Relaxed structures from a DFT study of Ru on Zr's site in ZrO2 (Pca21)

They can include metastable forms and reference structures, such as a clean host or a free molecule. Learned potentials proposed many of the starting structures, and made any amorphous part.

A periodic cell (O128RuZr63, atomic moments summing to 1.9 μB), relaxed in r2SCAN:
192
Lattice="0 10.1442 10.1948 0 10.1442 -10.1948 -10.5722 10.1442 0" pbc="T T T"
O -1.169 10.389 -9.018
O -3.86 15.021 -8.924
O -6.506 15.408 -8.913
O -7.239 18.123 -8.371
O -1.949 13.064 -8.321
Zr -0.174 9 -7.697
Zr -2.792 11.333 -7.673
Zr -5.454 14.032 -7.645
Zr -8.095 16.407 -7.644
O -1.417 10.339 -6.404
O -4.077 15.029 -6.37
O -6.723 15.397 -6.365
O -9.342 20.093 -6.387
O -0.705 7.963 -5.841
O -3.349 12.325 -5.823
O -5.997 13.026 -5.813
O -0.705 13.04 -5.79
O -8.64 17.395 -5.813
O -3.369 17.412 -5.842
O -6.006 18.091 -5.834
O -8.631 22.478 -5.806
Zr -2.475 8.961 -5.119
Zr -5.121 11.322 -5.106
Zr -7.776 14.025 -5.093
Zr -2.489 14.022 -5.095
Zr -10.425 16.41 -5.1
Zr -5.13 16.399 -5.102
Zr -7.775 19.098 -5.106
Zr -10.409 21.47 -5.114
O -1.206 5.245 -3.801
O -3.864 9.946 -3.826
O -6.508 10.332 -3.817
O -1.223 10.326 -3.841
O -9.158 15.015 -3.808
O -3.865 15.027 -3.82
O -6.51 15.394 -3.819
O -1.217 15.382 -3.813
O -9.157 20.094 -3.829
O -3.866 20.085 -3.823
O -6.513 20.47 -3.819
O -9.146 25.171 -3.808
O -1.936 7.934 -3.293
O -4.585 12.328 -3.274
O -1.948 13.019 -3.262
O -9.866 17.397 -3.271
O -4.59 17.401 -3.278
O -7.234 18.087 -3.281
O -1.925 18.057 -3.337
O -9.878 22.465 -3.272
O -7.233 23.171 -3.271
O -7.238 13.025 -3.248
Zr -0.146 3.854 -2.554
Zr -5.447 8.952 -2.558
Zr -0.174 8.952 -2.565
Zr -2.812 11.32 -2.558
Zr -5.454 14.025 -2.552
Zr -8.095 16.395 -2.558
Zr -2.805 16.399 -2.559
Zr -5.462 19.1 -2.552
Zr -8.102 21.468 -2.557
Zr -2.792 6.235 -2.537
Zr -8.112 11.311 -2.545
Zr -0.168 14.022 -2.549
O -1.596 20.301 -1.404
O -4.078 9.951 -1.272
O -6.722 10.317 -1.272
O -1.435 10.313 -1.284
O -9.352 14.991 -1.253
O -4.076 15.017 -1.267
O -6.709 15.409 -1.27
O -1.437 15.39 -1.267
O -9.376 20.089 -1.273
O -4.154 20.118 -1.267
O -6.755 20.467 -1.267
O -9.362 25.174 -1.264
O -1.417 5.147 -1.249
O -0.729 7.912 -0.751
O -3.368 17.412 -0.752
O -3.346 7.243 -0.725
O -5.997 7.953 -0.722
O -3.355 12.327 -0.724
O -6.007 13.023 -0.721
O -0.716 13.02 -0.72
O -8.646 17.386 -0.727
O -6.015 18.089 -0.725
O -0.723 18.062 -0.729
O -8.647 22.48 -0.729
O -3.349 22.465 -0.717
O -6.004 23.172 -0.73
O -8.642 27.569 -0.74
O -0.646 2.704 -0.645
O -8.596 12.302 -0.645
Zr -2.486 3.839 0.034
Zr -5.128 6.245 -0.013
Zr -7.768 8.96 -0.011
Zr -2.487 8.952 -0.011
Zr -5.124 11.328 -0.004
Zr -2.489 14.03 -0.003
Zr -7.749 14.063 0.015
Zr -10.411 16.387 0
Zr -5.117 16.404 -0.014
Zr -7.78 19.092 -0.005
Zr -2.496 19.118 -0.021
Zr -10.414 21.469 -0.01
Zr -5.15 21.473 -0.002
Zr -7.776 24.179 -0.004
Zr -10.416 26.547 -0.006
Ru -10.195 11.43 0.171
O -1.217 5.27 1.29
O -9.137 10.04 1.255
O -3.859 9.956 1.273
O -6.494 10.339 1.284
O -1.221 10.327 1.26
O -9.147 15.027 1.296
O -3.854 15.041 1.283
O -6.5 15.408 1.279
O -1.216 15.417 1.288
O -9.149 20.104 1.276
O -3.855 20.113 1.274
O -6.505 20.467 1.279
O -9.145 25.181 1.289
O -4.586 7.259 1.814
O -1.938 7.955 1.814
O -4.578 12.342 1.819
O -7.218 13.046 1.843
O -1.935 13.031 1.828
O -9.859 17.41 1.81
O -4.566 17.416 1.812
O -7.22 18.098 1.832
O -1.931 18.133 1.837
O -9.865 22.479 1.822
O -4.575 22.487 1.821
O -7.219 23.165 1.816
O -9.849 27.589 1.804
O -9.88 12.342 1.925
Zr -2.813 6.259 2.542
Zr -5.441 8.958 2.542
Zr -0.165 8.961 2.533
Zr -2.807 11.329 2.539
Zr -0.161 14.033 2.55
Zr -2.797 16.414 2.549
Zr -5.441 19.107 2.545
Zr -8.091 21.471 2.542
Zr -0.178 3.928 2.582
Zr -8.046 11.349 2.581
Zr -5.435 14.042 2.554
Zr -8.093 16.41 2.56
O -1.439 5.266 3.839
O -4.071 9.963 3.82
O -6.703 10.33 3.835
O -1.423 10.332 3.803
O -9.363 15.046 3.849
O -4.066 15.035 3.833
O -6.71 15.408 3.831
O -1.431 15.403 3.838
O -9.352 20.097 3.824
O -4.059 20.101 3.818
O -6.706 20.477 3.824
O -9.365 25.18 3.833
O -0.711 7.951 4.342
O -3.349 12.334 4.375
O -5.999 13.022 4.368
O -0.707 13.024 4.378
O -8.638 17.411 4.381
O -3.354 17.41 4.369
O -5.989 18.1 4.375
O -8.635 22.477 4.364
Zr -2.477 8.958 5.081
Zr -5.123 11.326 5.099
Zr -7.766 14.043 5.104
Zr -2.477 14.026 5.105
Zr -10.425 16.423 5.125
Zr -5.118 16.403 5.102
Zr -7.764 19.11 5.094
Zr -10.411 21.461 5.083
O -1.215 10.33 6.336
O -3.85 15.028 6.382
O -6.501 15.399 6.375
O -9.146 20.09 6.386
O -4.595 12.336 6.911
O -1.924 13.017 6.944
O -9.869 17.406 6.933
O -4.57 17.391 6.936
O -7.213 18.092 6.914
O -9.851 22.474 6.908
Zr -2.815 11.308 7.64
Zr -5.45 14.029 7.642
Zr -8.101 16.405 7.642
Zr -0.192 8.988 7.673
O -4.075 15.018 8.926
O -6.72 15.405 8.926
O -9.417 20.159 8.945

A periodic cell (O128RuZr63, charge +2, atomic moments summing to 1.9 μB), relaxed in r2SCAN:
192
Lattice="0 10.1442 10.1948 0 10.1442 -10.1948 -10.5722 10.1442 0" pbc="T T T"
O -1.132 10.399 -8.995
O -9.168 20.133 -8.957
O -3.864 15.03 -8.904
O -6.505 15.401 -8.907
O -7.228 18.108 -8.363
O -1.938 13.05 -8.33
Zr -0.15 8.951 -7.656
Zr -2.814 11.352 -7.627
Zr -5.457 14.03 -7.633
Zr -8.091 16.385 -7.643
O -1.422 10.322 -6.407
O -4.068 15.029 -6.359
O -6.713 15.4 -6.359
O -9.341 20.099 -6.394
O -0.715 13.004 -5.852
O -8.676 22.506 -5.916
O -0.701 7.956 -5.838
O -3.363 12.332 -5.818
O -6.002 13.021 -5.814
O -8.637 17.403 -5.824
O -3.347 17.405 -5.816
O -5.988 18.093 -5.818
Zr -2.483 8.959 -5.107
Zr -5.132 11.318 -5.09
Zr -7.768 14.027 -5.103
Zr -2.482 14.027 -5.096
Zr -10.409 16.409 -5.107
Zr -5.122 16.394 -5.089
Zr -7.759 19.09 -5.096
Zr -10.408 21.461 -5.109
O -1.202 5.26 -3.811
O -3.861 9.946 -3.815
O -6.507 10.332 -3.805
O -1.217 10.32 -3.835
O -9.153 15.019 -3.813
O -3.859 15.017 -3.809
O -6.504 15.391 -3.811
O -1.218 15.394 -3.817
O -9.142 20.096 -3.831
O -3.854 20.1 -3.814
O -6.495 20.462 -3.815
O -9.142 25.163 -3.819
O -1.929 7.932 -3.287
O -4.582 12.326 -3.266
O -7.232 13.023 -3.262
O -1.928 13.011 -3.283
O -9.852 17.396 -3.271
O -4.568 17.399 -3.267
O -7.211 18.085 -3.272
O -1.93 18.103 -3.254
O -9.85 22.477 -3.304
O -7.209 23.147 -3.293
Zr -0.124 3.906 -2.604
Zr -5.445 8.947 -2.553
Zr -0.164 8.949 -2.559
Zr -0.159 14.018 -2.551
Zr -2.79 6.239 -2.526
Zr -8.08 11.341 -2.546
Zr -2.805 11.32 -2.549
Zr -5.446 14.026 -2.544
Zr -8.081 16.399 -2.545
Zr -2.805 16.387 -2.543
Zr -5.437 19.099 -2.547
Zr -8.086 21.458 -2.55
O -1.412 5.101 -1.251
O -4.077 9.945 -1.262
O -6.749 10.293 -1.263
O -1.427 10.307 -1.273
O -9.357 14.971 -1.252
O -4.075 15.022 -1.259
O -6.711 15.391 -1.26
O -1.426 15.392 -1.264
O -9.354 20.08 -1.266
O -4.037 20.098 -1.269
O -6.701 20.467 -1.264
O -9.355 25.176 -1.269
O -0.725 7.898 -0.754
O -8.66 27.593 -0.765
O -3.334 7.231 -0.707
O -5.986 7.941 -0.714
O -8.695 12.271 -0.669
O -3.367 12.333 -0.726
O -6.056 12.982 -0.741
O -0.713 13.01 -0.728
O -8.631 17.375 -0.711
O -3.347 17.406 -0.719
O -5.991 18.092 -0.724
O -0.717 18.092 -0.729
O -8.639 22.471 -0.734
O -3.32 22.478 -0.721
O -5.987 23.158 -0.722
O -0.653 2.642 -0.586
Zr -5.128 6.242 -0.001
Zr -7.733 8.92 0.022
Zr -2.479 8.949 0.002
Ru -10.339 11.307 0.046
Zr -5.12 11.318 0.002
Zr -7.761 14.041 0.016
Zr -2.481 14.025 0.005
Zr -10.403 16.385 0.007
Zr -5.121 16.399 0.005
Zr -7.761 19.093 0.004
Zr -2.471 19.104 -0.011
Zr -10.406 21.463 0.001
Zr -5.117 21.46 0.003
Zr -7.769 24.162 0.001
Zr -10.412 26.532 -0.009
Zr -2.537 3.878 0.059
O -1.219 5.256 1.289
O -3.851 9.952 1.284
O -6.491 10.321 1.291
O -1.209 10.318 1.279
O -9.156 15.003 1.299
O -3.856 15.031 1.29
O -6.51 15.38 1.277
O -1.214 15.415 1.285
O -9.135 20.095 1.294
O -3.82 20.119 1.286
O -6.484 20.466 1.285
O -9.147 25.175 1.277
O -9.894 12.282 1.654
O -4.578 7.256 1.83
O -1.927 7.953 1.831
O -4.58 12.334 1.819
O -7.242 13.013 1.825
O -1.93 13.026 1.83
O -9.863 17.398 1.82
O -4.568 17.409 1.824
O -7.211 18.087 1.828
O -1.929 18.15 1.827
O -9.86 22.474 1.828
O -4.567 22.496 1.812
O -7.22 23.165 1.832
O -9.848 27.563 1.807
Zr -2.797 11.326 2.547
Zr -0.16 14.027 2.548
Zr -2.8 16.41 2.547
Zr -0.178 3.916 2.562
Zr -2.805 6.271 2.561
Zr -5.426 8.953 2.559
Zr -0.153 8.959 2.559
Zr -8.045 11.303 2.55
Zr -5.439 14.029 2.557
Zr -8.09 16.401 2.556
Zr -5.438 19.099 2.558
Zr -8.088 21.467 2.558
O -1.414 5.245 3.821
O -4.063 9.96 3.834
O -6.708 10.328 3.833
O -1.421 10.334 3.832
O -9.364 15.034 3.834
O -4.065 15.031 3.834
O -6.713 15.395 3.831
O -1.427 15.401 3.834
O -4.071 20.108 3.833
O -6.713 20.466 3.837
O -9.353 25.174 3.828
O -9.356 20.096 3.863
O -0.713 7.95 4.38
O -3.347 12.337 4.378
O -6.003 13.011 4.365
O -0.701 13.027 4.391
O -8.636 17.405 4.374
O -3.351 17.409 4.367
O -5.992 18.095 4.384
O -8.638 22.47 4.386
Zr -2.479 8.966 5.096
Zr -5.116 11.328 5.107
Zr -7.768 14.026 5.089
Zr -2.478 14.032 5.1
Zr -10.409 16.402 5.104
Zr -5.118 16.399 5.108
Zr -7.765 19.096 5.11
Zr -10.41 21.474 5.11
O -1.216 10.322 6.387
O -3.842 15.022 6.392
O -6.498 15.388 6.377
O -9.137 20.076 6.454
O -4.553 12.335 6.927
O -9.861 17.398 6.92
O -4.559 17.388 6.941
O -7.202 18.078 6.918
O -9.848 22.478 6.931
O -1.894 13.021 6.956
Zr -0.185 8.936 7.647
Zr -2.795 11.333 7.641
Zr -5.448 14.025 7.647
Zr -8.088 16.386 7.634
O -1.37 10.36 8.944
O -4.078 15.016 8.943
O -6.72 15.395 8.931
O -9.447 20.191 9.019

A periodic cell (O128RuZr63, charge +4), relaxed in r2SCAN:
192
Lattice="0 10.1442 10.1948 0 10.1442 -10.1948 -10.5722 10.1442 0" pbc="T T T"
O -0.958 10.389 -9.183
O -3.871 15.024 -8.894
O -6.508 15.393 -8.898
O -1.861 12.997 -8.38
O -7.182 18.078 -8.334
Zr -0.113 8.923 -7.645
Zr -2.857 11.39 -7.592
Zr -5.466 14.037 -7.616
Zr -8.083 16.36 -7.634
O -1.4 10.336 -6.495
O -4.065 15.024 -6.35
O -9.318 20.103 -6.379
O -6.711 15.396 -6.349
O -0.695 7.967 -5.854
O -0.73 13 -5.86
O -8.667 22.507 -5.875
O -3.381 12.332 -5.813
O -6.008 13.016 -5.807
O -8.648 17.399 -5.829
O -3.368 17.413 -5.837
O -5.989 18.081 -5.797
Zr -2.49 8.97 -5.126
Zr -5.151 11.311 -5.075
Zr -7.766 14.022 -5.103
Zr -2.487 14.024 -5.078
Zr -10.414 16.408 -5.112
Zr -5.126 16.389 -5.076
Zr -7.762 19.071 -5.073
Zr -10.403 21.46 -5.109
O -1.234 10.316 -3.875
O -1.22 5.277 -3.818
O -3.875 9.932 -3.814
O -6.523 10.336 -3.777
O -9.168 15.01 -3.818
O -3.869 14.999 -3.806
O -6.517 15.373 -3.806
O -1.223 15.36 -3.815
O -9.159 20.08 -3.822
O -3.865 20.066 -3.808
O -6.51 20.456 -3.792
O -9.144 25.159 -3.798
O -1.939 7.927 -3.315
O -4.593 12.318 -3.262
O -7.238 13.009 -3.258
O -1.939 12.996 -3.277
O -9.862 17.377 -3.264
O -4.577 17.379 -3.258
O -1.911 18.029 -3.345
O -7.231 18.064 -3.264
O -9.865 22.461 -3.3
O -7.22 23.145 -3.282
Zr -0.14 3.926 -2.651
Zr -0.179 8.944 -2.569
Zr -8.055 11.33 -2.561
Zr -2.809 16.357 -2.562
Zr -2.792 6.241 -2.523
Zr -5.452 8.932 -2.542
Zr -2.821 11.308 -2.546
Zr -5.443 14.019 -2.54
Zr -0.157 14.001 -2.542
Zr -8.088 16.389 -2.549
Zr -5.459 19.088 -2.535
Zr -8.095 21.446 -2.54
O -1.674 20.228 -1.434
O -4.111 9.948 -1.253
O -1.443 10.287 -1.291
O -4.069 15.004 -1.255
O -6.692 15.404 -1.261
O -1.425 15.39 -1.261
O -9.382 20.058 -1.253
O -9.349 25.163 -1.258
O -1.402 5.029 -1.244
O -6.827 10.274 -1.22
O -9.355 14.88 -1.226
O -4.179 20.114 -1.239
O -6.764 20.449 -1.239
O -0.743 7.859 -0.775
O -3.36 17.394 -0.766
O -8.659 27.596 -0.759
O -3.335 7.218 -0.71
O -5.975 7.931 -0.707
O -3.368 12.326 -0.718
O -6.061 12.978 -0.742
O -0.718 13.004 -0.721
O -8.642 17.326 -0.707
O -6.016 18.073 -0.714
O -0.715 18.07 -0.714
O -8.646 22.469 -0.729
O -3.29 22.469 -0.721
O -5.984 23.152 -0.726
O -0.647 2.408 -0.568
O -8.632 12.26 -0.577
Zr -5.128 6.224 0
Zr -2.484 8.943 0.002
Zr -5.121 11.321 0.025
Zr -2.481 14.02 0.013
Zr -7.706 14.106 0.041
Zr -10.408 16.372 0.012
Zr -5.115 16.398 -0.002
Zr -7.779 19.069 0.015
Zr -2.548 19.067 -0.024
Zr -10.406 21.456 0.005
Zr -5.153 21.457 0.022
Zr -7.768 24.152 0.006
Zr -10.405 26.503 -0.01
Zr -2.579 3.889 0.074
Zr -7.693 8.852 0.088
Ru -10.156 11.374 0.175
O -1.243 5.259 1.295
O -9.034 10.046 1.293
O -3.828 9.954 1.292
O -6.427 10.298 1.336
O -1.203 10.313 1.265
O -9.163 14.982 1.327
O -3.848 15.047 1.298
O -6.502 15.392 1.289
O -1.207 15.422 1.294
O -9.128 20.092 1.311
O -3.78 20.16 1.301
O -6.476 20.449 1.307
O -9.147 25.164 1.286
O -9.825 12.312 1.727
O -4.563 7.25 1.813
O -1.921 7.955 1.824
O -4.57 12.348 1.818
O -7.222 13.004 1.808
O -1.927 13.031 1.839
O -9.862 17.39 1.81
O -4.53 17.447 1.782
O -7.208 18.078 1.848
O -1.893 18.168 1.832
O -9.86 22.465 1.845
O -4.555 22.53 1.809
O -7.217 23.151 1.837
O -9.801 27.583 1.78
Zr -2.787 11.327 2.546
Zr -2.783 16.424 2.548
Zr -0.199 3.992 2.619
Zr -2.814 6.287 2.565
Zr -5.381 8.932 2.588
Zr -0.148 8.961 2.553
Zr -7.94 11.309 2.644
Zr -5.42 14.039 2.578
Zr -0.16 14.021 2.556
Zr -8.098 16.409 2.585
Zr -5.44 19.09 2.577
Zr -8.088 21.463 2.578
O -1.422 5.252 3.834
O -4.043 9.968 3.841
O -1.406 10.342 3.811
O -4.061 15.042 3.841
O -6.708 15.391 3.839
O -1.424 15.405 3.838
O -4.077 20.114 3.844
O -9.348 25.17 3.832
O -6.671 10.3 3.879
O -9.37 15.048 3.87
O -9.357 20.089 3.887
O -6.718 20.462 3.862
O -6.021 12.984 4.342
O -0.717 7.945 4.352
O -3.351 12.339 4.383
O -0.691 13.036 4.416
O -8.643 17.41 4.388
O -3.36 17.422 4.357
O -6 18.092 4.39
O -8.638 22.458 4.419
Zr -2.477 8.97 5.07
Zr -5.112 11.321 5.127
Zr -7.768 14.038 5.116
Zr -2.486 14.028 5.105
Zr -10.419 16.426 5.148
Zr -5.121 16.399 5.12
Zr -7.777 19.093 5.133
Zr -10.418 21.467 5.116
O -1.227 10.319 6.337
O -3.846 15.024 6.398
O -6.5 15.386 6.382
O -9.154 20.067 6.509
O -4.579 12.334 6.919
O -9.869 17.388 6.942
O -7.197 18.07 6.919
O -1.882 13.009 6.95
O -4.56 17.385 6.951
O -9.843 22.466 7.004
Zr -0.276 8.923 7.643
Zr -2.822 11.305 7.627
Zr -5.456 14.023 7.647
Zr -8.092 16.386 7.644
O -4.079 15.004 8.95
O -6.72 15.392 8.939
O -9.632 20.264 9.12

A periodic cell (O128RuZr63, charge -4), relaxed in r2SCAN:
192
Lattice="0 10.1442 10.1948 0 10.1442 -10.1948 -10.5722 10.1442 0" pbc="T T T"
O -1.345 10.294 -8.896
O -3.895 15.037 -8.907
O -6.51 15.397 -8.916
O -9.079 20.006 -8.839
O -1.987 13.089 -8.286
O -7.184 18.055 -8.341
Zr -0.152 9.054 -7.733
Zr -2.777 11.306 -7.708
Zr -5.481 14.024 -7.634
Zr -8.109 16.391 -7.624
O -1.401 10.372 -6.369
O -4.097 15.034 -6.367
O -6.767 15.36 -6.344
O -9.348 20.079 -6.34
O -0.709 7.972 -5.826
O -3.338 12.328 -5.807
O -6.015 13.008 -5.812
O -8.632 17.41 -5.815
O -3.366 17.412 -5.83
O -5.994 18.099 -5.815
O -0.696 13.109 -5.681
O -8.543 22.415 -5.626
Zr -2.45 8.968 -5.133
Zr -5.118 11.323 -5.124
Zr -2.5 14.037 -5.096
Zr -10.424 16.408 -5.081
Zr -5.157 16.384 -5.1
Zr -7.781 19.117 -5.121
Zr -10.388 21.505 -5.136
Zr -7.873 13.926 -4.998
O -6.488 10.299 -3.878
O -1.219 5.251 -3.837
O -3.849 9.956 -3.841
O -1.215 10.357 -3.839
O -3.856 15.051 -3.817
O -9.088 15.164 -3.833
O -6.483 15.397 -3.803
O -1.222 15.43 -3.814
O -9.155 20.109 -3.824
O -3.869 20.102 -3.84
O -6.509 20.498 -3.838
O -9.148 25.186 -3.803
O -1.938 7.966 -3.283
O -4.57 12.329 -3.284
O -9.869 17.447 -3.262
O -4.589 17.416 -3.278
O -7.228 18.123 -3.277
O -1.933 18.113 -3.319
O -7.166 13.02 -3.23
O -1.966 13.064 -3.233
O -9.893 22.472 -3.223
O -7.226 23.212 -3.233
Zr -2.783 6.244 -2.574
Zr -5.455 8.987 -2.575
Zr -0.166 8.981 -2.574
Zr -2.805 11.331 -2.579
Zr -5.441 14.028 -2.553
Zr -0.172 14.053 -2.561
Zr -8.08 16.416 -2.553
Zr -2.797 16.438 -2.56
Zr -5.45 19.125 -2.574
Zr -8.101 21.492 -2.583
Zr -8.231 11.349 -2.496
Zr -0.147 3.695 -2.448
O -1.427 5.289 -1.277
O -4.046 9.95 -1.292
O -1.429 10.338 -1.294
O -6.654 10.39 -1.294
O -9.342 15.028 -1.283
O -4.06 15.036 -1.276
O -6.699 15.419 -1.268
O -1.431 15.419 -1.278
O -9.355 20.105 -1.299
O -4.123 20.122 -1.288
O -1.572 20.392 -1.326
O -6.735 20.482 -1.299
O -9.368 25.167 -1.265
Ru -10.4 11.377 -0.999
O -3.346 7.258 -0.732
O -5.981 7.96 -0.748
O -0.703 7.968 -0.72
O -3.353 12.332 -0.739
O -8.619 12.383 -0.705
O -0.717 13.038 -0.737
O -5.964 13.067 -0.682
O -8.651 17.401 -0.714
O -3.367 17.409 -0.735
O -6.005 18.098 -0.741
O -0.705 18.101 -0.721
O -8.63 22.475 -0.729
O -3.356 22.486 -0.727
O -5.991 23.184 -0.747
O -8.586 27.477 -0.655
O -0.759 2.982 -0.632
Zr -2.478 3.9 0.018
Zr -5.131 6.26 -0.008
Zr -7.748 8.984 0.013
Zr -2.486 8.958 -0.026
Zr -5.129 11.325 -0.03
Zr -7.77 14.039 0.006
Zr -2.487 14.044 -0.031
Zr -10.432 16.372 -0.033
Zr -5.123 16.399 -0.019
Zr -7.773 19.098 -0.039
Zr -2.488 19.118 0.03
Zr -10.42 21.477 -0.047
Zr -5.134 21.485 -0.024
Zr -7.768 24.193 -0.025
Zr -10.401 26.579 0.013
O -1.221 10.334 1.238
O -9.172 20.075 1.223
O -6.522 20.46 1.233
O -1.251 5.301 1.273
O -3.853 9.968 1.259
O -6.481 10.317 1.259
O -9.177 15.004 1.285
O -3.871 15.024 1.268
O -6.515 15.423 1.284
O -1.22 15.385 1.262
O -3.929 20.083 1.254
O -9.14 25.151 1.291
O -4.567 7.278 1.804
O -1.952 7.963 1.815
O -4.593 12.331 1.834
O -7.238 13.035 1.844
O -1.952 13.023 1.777
O -9.876 17.387 1.818
O -4.589 17.401 1.818
O -7.237 18.096 1.812
O -1.924 18.052 1.812
O -9.88 22.469 1.754
O -4.59 22.472 1.819
O -7.201 23.146 1.753
O -9.88 27.538 1.842
O -9.893 12.294 2.307
Zr -2.817 6.252 2.541
Zr -0.177 8.95 2.501
Zr -5.455 8.961 2.54
Zr -8.153 11.314 2.529
Zr -2.807 11.342 2.526
Zr -5.467 14.029 2.538
Zr -0.159 14.027 2.52
Zr -8.111 16.394 2.543
Zr -2.805 16.394 2.534
Zr -5.459 19.108 2.519
Zr -8.092 21.452 2.452
Zr -0.189 3.872 2.581
O -1.446 5.278 3.837
O -4.071 9.963 3.81
O -6.709 10.331 3.808
O -1.433 10.309 3.763
O -4.08 15.033 3.82
O -6.715 15.416 3.822
O -1.442 15.405 3.806
O -9.346 20.085 3.758
O -4.05 20.093 3.798
O -6.712 20.474 3.776
O -9.417 25.168 3.844
O -9.354 15.036 3.85
O -8.629 22.489 4.153
O -0.707 7.956 4.343
O -0.769 12.989 4.263
O -3.357 12.336 4.363
O -5.978 13.056 4.388
O -8.633 17.416 4.365
O -3.351 17.409 4.365
O -5.995 18.105 4.355
Zr -10.381 21.477 4.998
Zr -2.477 8.969 5.072
Zr -5.126 11.336 5.071
Zr -7.766 14.047 5.11
Zr -2.463 14.048 5.08
Zr -10.408 16.431 5.12
Zr -5.125 16.414 5.087
Zr -7.77 19.133 5.081
O -1.237 10.393 6.29
O -9.188 20.154 6.296
O -3.861 15.034 6.362
O -6.502 15.421 6.37
O -9.609 22.784 6.439
O -4.587 12.344 6.906
O -1.93 13.042 6.887
O -9.846 17.44 6.922
O -4.576 17.414 6.91
O -7.22 18.106 6.904
Zr -2.789 11.341 7.622
Zr -5.44 14.049 7.631
Zr -0.175 9.081 7.676
Zr -8.112 16.44 7.66
O -4.066 15.04 8.916
O -6.7 15.41 8.915
O -9.156 19.858 8.872
